Relaxed structures: DyRh2Si2

In DyRh2Si2, one Dy atom in 5 was replaced by Sc or Zr. All runs used one cell of 25 atoms, in which the atoms and the lattice relaxed.

Zr substituting for Dy in DyRh2Si2 (I4/mmm), 1 in 5, spin-polarized, relaxed in PBEsol (VASP):
{"group": "I4/m", "cell": {"a": 8.933, "c": 9.889}, "sites": [["Dy", "8h", 0.0985, 0.3008, 0.5], ["Rh", "4d", 0, 0.5, 0.25], ["Rh", "16i", 0.0998, 0.8008, 0.2501], ["Si", "4e", 0, 0, 0.3788], ["Si", "16i", 0.0992, 0.2975, 0.1206], ["Zr", "2a", 0, 0, 0]]}
